Relaxed structures: WMo2

The amount of Zr in WMo2 was varied, by putting it in place of one W atom in cells of 27, 18 and 12 atoms. In each cell the atoms and the lattice relaxed.

Zr substituting for W in WMo2 (P-3m1), 11.1% Zr, relaxed in r2SCAN (VASP):
{"group": "R-3m", "cell": {"a": 13.447, "c": 8.251}, "sites": [["Mo", "18h", 0.1074, 0.5537, 0.5529], ["Mo", "18h", 0.11, 0.555, 0.8895], ["Mo", "18h", 0.1107, 0.5553, 0.2209], ["W", "6c", 0, 0, 0.3393], ["W", "18f", 0, 0.3337, 0], ["Zr", "3a", 0, 0, 0]]}

Zr substituting for W in WMo2 (P-3m1), 11.1% Zr, relaxed in PBEsol (Quantum ESPRESSO):
{"group": "R-3m", "cell": {"a": 13.34, "c": 8.188}, "sites": [["Mo", "18h", 0.1078, 0.5539, 0.553], ["Mo", "18h", 0.1101, 0.555, 0.8895], ["Mo", "18h", 0.1107, 0.5553, 0.221], ["W", "6c", 0, 0, 0.3387], ["W", "18f", 0, 0.3336, 0], ["Zr", "3a", 0, 0, 0]]}

Zr substituting for W in WMo2 (P-3m1), 16.7% Zr, relaxed in r2SCAN (VASP):
{"group": "R-3", "cell": {"a": 7.775, "c": 16.533}, "sites": [["Mo", "18f", 0.0002, 0.336, 0.8892], ["Mo", "18f", 0.0015, 0.3383, 0.0567], ["W", "3b", 0, 0, 0.5], ["W", "6c", 0, 0, 0.1692], ["W", "6c", 0, 0, 0.3332], ["Zr", "3a", 0, 0, 0]]}

Zr substituting for W in WMo2 (P-3m1), 16.7% Zr, relaxed in PBEsol (Quantum ESPRESSO):
{"group": "R-3", "cell": {"a": 7.71, "c": 16.394}, "sites": [["Mo", "18f", 0.0003, 0.3361, 0.8891], ["Mo", "18f", 0.0013, 0.3376, 0.0566], ["W", "3b", 0, 0, 0.5], ["W", "6c", 0, 0, 0.1689], ["W", "6c", 0, 0, 0.3331], ["Zr", "3a", 0, 0, 0]]}

Zr substituting for W in WMo2 (P-3m1), 25% Zr, relaxed in r2SCAN (VASP):
{"group": "C2/m", "cell": {"a": 5.528, "b": 8.994, "c": 8.274, "beta": 109.45}, "sites": [["Mo", "4i", 0.1588, 0.5, 0.6607], ["Mo", "4i", 0.1619, 0, 0.6643], ["Mo", "8j", 0.0819, 0.2535, 0.8289], ["W", "2b", 0, 0.5, 0], ["W", "4f", 0.25, 0.25, 0.5], ["Zr", "2a", 0, 0, 0]]}

Zr substituting for W in WMo2 (P-3m1), 25% Zr, relaxed in PBEsol (Quantum ESPRESSO):
{"group": "C2/m", "cell": {"a": 5.478, "b": 8.924, "c": 8.205, "beta": 109.45}, "sites": [["Mo", "4i", 0.1593, 0.5, 0.6613], ["Mo", "4i", 0.1625, 0, 0.6643], ["Mo", "8j", 0.0818, 0.2529, 0.8294], ["W", "2b", 0, 0.5, 0], ["W", "4f", 0.25, 0.25, 0.5], ["Zr", "2a", 0, 0, 0]]}
